Relaxed structures: MgCd3O4

Films of MgCd3O4 with (010) faces were cut to different thicknesses. Each has the bulk's composition, and bare surfaces. Indices refer to the conventional cell of the ordered crystal (Amm2). The in-plane lattice was held at the bulk's, and all atoms relaxed.

The (010) surface of MgCd3O4 (Amm2), 4.3 Å film, relaxed in r2SCAN (VASP):
8
Lattice="8.3188 0 0 0 3.5132 0 0 0 16.2091" pbc="T T F"
Cd 4.269 1.757 6.504
O 8.15 0 6.783
Cd 1.441 0 8.105
Mg 6.764 0 8.105
O 2.802 1.757 8.105
O 5.749 1.757 8.105
O 8.15 0 9.427
Cd 4.269 1.757 9.706

The (010) surface of MgCd3O4 (Amm2), 8.6 Å film, relaxed in r2SCAN (VASP):
16
Lattice="8.3188 0 0 0 3.5132 0 0 0 20.523" pbc="T T F"
O 6.066 0 6.609
Cd 4.975 1.757 6.679
O 3.172 1.757 7.92
Cd 1.997 0 8.194
Mg 6.657 0 8.467
O 0.154 0 9.109
O 6.149 1.757 9.247
Cd 4.106 1.757 10.073
Cd 8.266 1.757 10.45
O 1.99 1.757 11.276
O 4.313 0 11.414
Mg 2.497 0 12.056
Cd 6.156 0 12.329
O 7.332 1.757 12.603
Cd 0.815 1.757 13.844
O 1.906 0 13.914

The (010) surface of MgCd3O4 (Amm2), 8.6 Å film, relaxed in PBEsol (VASP):
16
Lattice="8.3013 0 0 0 3.5082 0 0 0 20.523" pbc="T T F"
O 6.039 0 6.595
Cd 4.959 1.754 6.692
O 3.17 1.754 7.933
Cd 2.013 0 8.241
Mg 6.635 0 8.466
O 0.156 0 9.111
O 6.134 1.754 9.256
Cd 4.099 1.754 10.078
Cd 8.249 1.754 10.445
O 1.984 1.754 11.267
O 4.306 0 11.412
Mg 2.484 0 12.057
Cd 6.164 0 12.282
O 7.321 1.754 12.59
Cd 0.809 1.754 13.831
O 1.889 0 13.928

The (010) surface of MgCd3O4 (Amm2), 12.9 Å film, relaxed in r2SCAN (VASP):
24
Lattice="8.3188 0 0 0 3.5132 0 0 0 24.8369" pbc="T T F"
O 6.24 0 6.628
Cd 5.118 1.757 6.701
O 3.239 1.757 7.867
Cd 2.137 0 8.44
Mg 6.935 0 8.447
O 6.339 1.757 9.147
O 0.312 0 9.439
Cd 4.344 1.757 9.897
Cd 8.115 1.757 10.747
O 3.576 0 10.931
Mg 2.244 0 12.418
Cd 5.319 0 12.418
O 1.305 1.757 12.418
O 6.569 1.757 12.418
O 3.576 0 13.906
Cd 8.115 1.757 14.09
Cd 4.344 1.757 14.94
O 0.312 0 15.397
O 6.339 1.757 15.69
Cd 2.137 0 16.397
Mg 6.935 0 16.39
O 3.239 1.757 16.97
Cd 5.118 1.757 18.136
O 6.24 0 18.209

The (010) surface of MgCd3O4 (Amm2), 12.9 Å film, relaxed in PBEsol (VASP):
24
Lattice="8.3013 0 0 0 3.5082 0 0 0 24.8369" pbc="T T F"
O 6.21 0 6.626
Cd 5.097 1.754 6.724
O 3.236 1.754 7.891
Cd 2.156 0 8.493
Mg 6.922 0 8.453
O 6.333 1.754 9.166
O 0.319 0 9.455
Cd 4.351 1.754 9.915
Cd 8.092 1.754 10.752
O 3.563 0 10.931
Mg 2.223 0 12.418
Cd 5.306 0 12.418
O 1.282 1.754 12.418
O 6.549 1.754 12.418
O 3.563 0 13.906
Cd 8.092 1.754 14.085
Cd 4.351 1.754 14.922
O 0.319 0 15.381
O 6.333 1.754 15.671
Cd 2.156 0 16.344
Mg 6.922 0 16.384
O 3.236 1.754 16.946
Cd 5.097 1.754 18.113
O 6.21 0 18.211
